Relaxed structures: MnCoPd2Ni2

A uniaxial stress strained MnCoPd2Ni2 along [010]. Positive strain is tensile. Indices refer to the conventional cell of the ordered crystal (P2/m). The atoms and the rest of the lattice relaxed, so that the only stress is the imposed one.

MnCoPd2Ni2 (P2/m), -1.5% uniaxial strain along [010], spin-polarized, relaxed in PBEsol:
{"group": "P2/m", "cell": {"a": 4.429, "b": 2.611, "c": 6.34, "beta": 92.34}, "sites": [["Co", "1h", 0.5, 0.5, 0.5], ["Mn", "1c", 0, 0, 0.5], ["Ni", "2n", 0.1832, 0.5, 0.817], ["Pd", "2m", 0.3157, 0, 0.1677]]}

MnCoPd2Ni2 (P2/m), -1.5% uniaxial strain along [010], spin-polarized, relaxed in r2SCAN:
{"group": "P2/m", "cell": {"a": 4.449, "b": 2.658, "c": 6.446, "beta": 93.29}, "sites": [["Co", "1h", 0.5, 0.5, 0.5], ["Mn", "1c", 0, 0, 0.5], ["Ni", "2n", 0.1911, 0.5, 0.8151], ["Pd", "2m", 0.3095, 0, 0.1648]]}

MnCoPd2Ni2 (P2/m), -0.75% uniaxial strain along [010], spin-polarized, relaxed in PBEsol:
{"group": "P2/m", "cell": {"a": 4.414, "b": 2.631, "c": 6.333, "beta": 92.72}, "sites": [["Co", "1h", 0.5, 0.5, 0.5], ["Mn", "1c", 0, 0, 0.5], ["Ni", "2n", 0.1835, 0.5, 0.8168], ["Pd", "2m", 0.3154, 0, 0.1675]]}

MnCoPd2Ni2 (P2/m), -0.75% uniaxial strain along [010], spin-polarized, relaxed in r2SCAN:
{"group": "P2/m", "cell": {"a": 4.434, "b": 2.678, "c": 6.438, "beta": 93.77}, "sites": [["Co", "1h", 0.5, 0.5, 0.5], ["Mn", "1c", 0, 0, 0.5], ["Ni", "2n", 0.1924, 0.5, 0.8148], ["Pd", "2m", 0.3081, 0, 0.1644]]}

MnCoPd2Ni2 (P2/m), -0.75% uniaxial strain along [010], spin-polarized, relaxed in HSE06 (doubtful):
{"group": "P2/m", "cell": {"a": 4.547, "b": 2.81, "c": 6.417, "beta": 95.8}, "sites": [["Co", "1h", 0.5, 0.5, 0.5], ["Mn", "1c", 0, 0, 0.5], ["Ni", "2n", 0.2153, 0.5, 0.8177], ["Pd", "2m", 0.2868, 0, 0.1633]]}

MnCoPd2Ni2 (P2/m), +0.75% uniaxial strain along [010], spin-polarized, relaxed in PBEsol:
{"group": "P2/m", "cell": {"a": 4.382, "b": 2.671, "c": 6.321, "beta": 93.63}, "sites": [["Co", "1h", 0.5, 0.5, 0.5], ["Mn", "1c", 0, 0, 0.5], ["Ni", "2n", 0.1848, 0.5, 0.8161], ["Pd", "2m", 0.314, 0, 0.1667]]}

MnCoPd2Ni2 (P2/m), +0.75% uniaxial strain along [010], spin-polarized, relaxed in r2SCAN:
{"group": "P2/m", "cell": {"a": 4.405, "b": 2.718, "c": 6.425, "beta": 95.08}, "sites": [["Co", "1h", 0.5, 0.5, 0.5], ["Mn", "1c", 0, 0, 0.5], ["Ni", "2n", 0.1973, 0.5, 0.8133], ["Pd", "2m", 0.3031, 0, 0.1629]]}

MnCoPd2Ni2 (P2/m), +0.75% uniaxial strain along [010], spin-polarized, relaxed in HSE06 (doubtful):
{"group": "P2/m", "cell": {"a": 4.521, "b": 2.852, "c": 6.401, "beta": 96.39}, "sites": [["Co", "1h", 0.5, 0.5, 0.5], ["Mn", "1c", 0, 0, 0.5], ["Ni", "2n", 0.2158, 0.5, 0.818], ["Pd", "2m", 0.2866, 0, 0.1629]]}

MnCoPd2Ni2 (P2/m), +1.5% uniaxial strain along [010], spin-polarized, relaxed in PBEsol:
{"group": "P2/m", "cell": {"a": 4.366, "b": 2.691, "c": 6.315, "beta": 94.13}, "sites": [["Co", "1h", 0.5, 0.5, 0.5], ["Mn", "1c", 0, 0, 0.5], ["Ni", "2n", 0.1856, 0.5, 0.8157], ["Pd", "2m", 0.3132, 0, 0.1663]]}

MnCoPd2Ni2 (P2/m), +1.5% uniaxial strain along [010], spin-polarized, relaxed in HSE06 (doubtful):
{"group": "P2/m", "cell": {"a": 4.507, "b": 2.873, "c": 6.395, "beta": 96.83}, "sites": [["Co", "1h", 0.5, 0.5, 0.5], ["Mn", "1c", 0, 0, 0.5], ["Ni", "2n", 0.2166, 0.5, 0.8182], ["Pd", "2m", 0.2856, 0, 0.1629]]}

MnCoPd2Ni2 (P2/m), +1.5% uniaxial strain along [010], spin-polarized, relaxed in HISS (doubtful):
{"group": "P2/m", "cell": {"a": 4.5, "b": 2.946, "c": 6.387, "beta": 100.09}, "sites": [["Co", "1h", 0.5, 0.5, 0.5], ["Mn", "1c", 0, 0, 0.5], ["Ni", "2n", 0.2275, 0.5, 0.8233], ["Pd", "2m", 0.2778, 0, 0.1668]]}

MnCoPd2Ni2 (P2/m), +1.5% uniaxial strain along [010], other dimensions held, spin-polarized, relaxed in PBEsol:
{"group": "P2/m", "cell": {"a": 4.399, "b": 2.691, "c": 6.327, "beta": 93.14}, "sites": [["Co", "1h", 0.5, 0.5, 0.5], ["Mn", "1c", 0, 0, 0.5], ["Ni", "2n", 0.1821, 0.5, 0.8174], ["Pd", "2m", 0.3171, 0, 0.1677]]}

MnCoPd2Ni2 (P2/m), +1.5% uniaxial strain along [010], other dimensions held, spin-polarized, relaxed in r2SCAN:
{"group": "P2/m", "cell": {"a": 4.419, "b": 2.739, "c": 6.432, "beta": 94.35}, "sites": [["Co", "1h", 0.5, 0.5, 0.5], ["Mn", "1c", 0, 0, 0.5], ["Ni", "2n", 0.1918, 0.5, 0.8148], ["Pd", "2m", 0.309, 0, 0.1646]]}

MnCoPd2Ni2 (P2/m), +1.5% uniaxial strain along [010], other dimensions held, spin-polarized, relaxed in HSE06 (doubtful):
{"group": "P2/m", "cell": {"a": 4.535, "b": 2.873, "c": 6.41, "beta": 96.16}, "sites": [["Co", "1h", 0.5, 0.5, 0.5], ["Mn", "1c", 0, 0, 0.5], ["Ni", "2n", 0.2149, 0.5, 0.8187], ["Pd", "2m", 0.2877, 0, 0.1635]]}

MnCoPd2Ni2 (P2/m), +1.5% uniaxial strain along [010], other dimensions held, spin-polarized, relaxed in HISS (doubtful):
{"group": "P2/m", "cell": {"a": 4.453, "b": 2.946, "c": 6.5, "beta": 94.65}, "sites": [["Co", "1h", 0.5, 0.5, 0.5], ["Mn", "1c", 0, 0, 0.5], ["Ni", "2n", 0.2065, 0.5, 0.8226], ["Pd", "2m", 0.297, 0, 0.1667]]}
